Mo2RuCo3 (R-3m)

Mo2RuCo3 was built from Nb2IrCo3 (R-3m) by replacing Ir by Ru, then replacing Nb by Mo.

Method
The geometry is from r2SCAN (VASP, 450 eV cutoff) under symmetry constraints. Values from PBEsol (VASP) follow a separate relaxation.

Computing times, on virtual CPUs of a shared Intel Xeon server
Method | k-points | One run
r2SCAN (VASP) | 10×10×10 | not given
PBEsol (VASP) | 10×10×10 | not given
TM (VASP) | 10×10×10 | not given
SCAN (VASP) | 10×10×10 | not given
PBEsol+DMFT (w2dynamics) | 12×12×12 | 20 min on 8 CPUs
One run is the wall time to compute the 6-atom cell from scratch, at fixed geometry with those k-points, plus any analysis of its bands, orbitals and charges, which differs between methods. DMFT's k-points and times are for primitive cells, which can have fewer atoms, and one run covers its bands and all the iterations of its loop.

A machine-learned potential finds that this structure, once disturbed, distorts and gains at least 15 meV per atom. r2SCAN tends to overstate a metal's moments. Optical values are for the mean permittivity over polarisations, from direct transitions, broadened by 0.1 eV or more, and lack excitons, local fields and phonons. They have a k-mesh of their own (16×16×16), which can leave them a few per cent off. Free electrons have Gaussian fillings of 0.2 eV here, and an assumed damping of 0.1 eV. In tests on known metals, the reflectance of orange or red light was typically 5 points off, but up to 30 in coloured ones such as copper and gold. Bulk Mo2RuCo3 was computed with parallel spins. At its relaxed geometry under PBEsol, the lower of two antiparallel starts ends within 15 meV per magnetic atom, so the true order is left open. That test may not hold for r2SCAN, which finds much larger moments.

Structure
The crystal is trigonal (R-3m). Its primitive cell in JSON:
{"lattice_angstrom": [[0.0, 2.7143, 4.0496], [-2.3507, -1.3572, 4.0496], [2.3507, -1.3572, 4.0496]], "species": ["Co", "Co", "Co", "Mo", "Mo", "Ru"], "fractional": [[0.0, 0.0, 0.5], [0.5, 0.0, 0.0], [0.0, 0.5, 0.0], [0.3819, 0.3819, 0.3819], [0.6181, 0.6181, 0.6181], [0.0, 0.0, 0.0]]}

Properties
Formation energy (eV/atom): r2SCAN gives 0.112, PBEsol gives 0.069
Spin moment per atom (μB): r2SCAN gives 0.92, PBEsol gives 0.43
Volume per atom (Å³): r2SCAN gives 12.92, PBEsol gives 12.39
Reflectance at 589 nm (%): r2SCAN gives 65.2, PBEsol gives 68.2

It has no band gap in r2SCAN, and the states at the Fermi level are mainly Co d and Mo d. Dynamical mean-field theory (PBEsol+DMFT in w2dynamics; U = 7.3 eV and J = 0.88 eV on Co d; U = 3.2 eV and J = 0.53 eV on Mo d; U = 4.7 eV and J = 0.62 eV on Ru d) describes the paramagnet at 600 K. Such results depend on U and J. The paramagnet is a Fermi liquid. It has a mass enhancement of 1.6 and no large unscreened d moment.

Stability
At 0 K, the machine-learned potential PET-OMat-S finds it unstable, with imaginary vibration at the zone centre (down to 77i cm⁻¹). In r2SCAN it is unstable against its elements.